Relaxed structures: Ga2S2Te

The amount of Zn in Ga2S2Te was varied, by putting it in place of one Ga atom in cells of 40 and 10 atoms. In each cell the atoms and the lattice relaxed.

Ga2S2Te (I41md), relaxed in PBE+D4+U (VASP):
{"group": "I4_1md", "cell": {"a": 7.036, "c": 10.03}, "sites": [["Ga", "8b", 0, 0.2233, 0.9108], ["S", "8b", 0, 0.2539, 0.1385], ["Te", "4a", 0, 0, 0.4931]]}

Zn substituting for Ga in Ga2S2Te (I41md), 6.25% Zn, spin-polarized, relaxed in PBEsol (GPAW):
40
Lattice="-7.0643 -7.054 -0.017 -7.0643 7.054 -0.017 -7.0885 0 -10.1964" pbc="T T T"
S -19.484 0.029 -8.839
S -15.887 0.043 -8.84
S -12.42 -0.029 -8.822
S -8.823 -0.043 -8.823
Ga -14.127 1.58 -8.582
Ga -14.127 5.474 -8.582
Ga -14.183 -5.474 -8.547
Ga -14.183 -1.58 -8.547
Te -10.602 -3.527 -7.675
Te -10.609 3.527 -7.689
S -14.164 -1.78 -6.278
S -7.071 -1.792 -6.264
S -14.136 1.792 -6.281
S -7.099 1.78 -6.261
Zn -12.571 -3.527 -6.009
Ga -8.655 -3.527 -6.024
Ga -12.56 3.527 -6.035
Ga -8.623 3.527 -6.041
Te -10.635 -0.009 -5.136
Te -3.571 0.009 -5.119
S -12.355 -3.527 -3.707
S -8.878 -3.527 -3.723
S -12.345 3.527 -3.735
S -8.872 3.527 -3.736
Ga -10.644 -5.078 -3.474
Ga -10.644 -1.976 -3.474
Ga -10.602 1.958 -3.493
Ga -10.602 5.096 -3.493
Te -14.112 -0.025 -2.61
Te -7.048 0.025 -2.593
S -3.538 -1.75 -1.176
S -10.575 -1.713 -1.173
S -3.511 1.713 -1.156
S -10.602 1.75 -1.193
Ga -12.166 0.007 -0.937
Ga -9.011 0.029 -0.94
Ga -5.101 -0.007 -0.92
Ga -1.947 -0.029 -0.923
Te -6.955 3.527 -0.055
Te -7.133 -3.527 -0.028

Zn substituting for Ga in Ga2S2Te (I41md), 25% Zn, spin-polarized, relaxed in PBEsol (GPAW):
10
Lattice="7.0311 0 0.0877 0 6.9984 0 3.5768 -3.4992 5.1784" pbc="T T T"
S 1.741 0 1.391
S 5.285 0 1.451
Ga 7.007 1.538 1.767
Ga 7.007 5.461 1.767
Te 3.625 3.499 2.589
S 7.096 -1.754 4.041
S 7.096 1.754 4.041
Ga 5.572 3.499 4.273
Zn 8.674 3.499 4.332
Te 10.537 0 5.261

Zn substituting for Ga in Ga2S2Te (I41md), 25% Zn, spin-polarized, relaxed in PBE+D4+U (VASP):
10
Lattice="6.9545 0 0.0514 0 6.9718 0 3.5122 -3.4859 5.0904" pbc="T T T"
S 1.731 0 1.391
S 5.209 0 1.412
Ga 6.921 1.533 1.713
Ga 6.921 5.438 1.713
Te 3.545 3.486 2.485
S 6.993 -1.739 3.972
S 6.993 1.739 3.972
Ga 5.487 3.486 4.198
Zn 8.535 3.486 4.233
Te 3.506 0 5.036
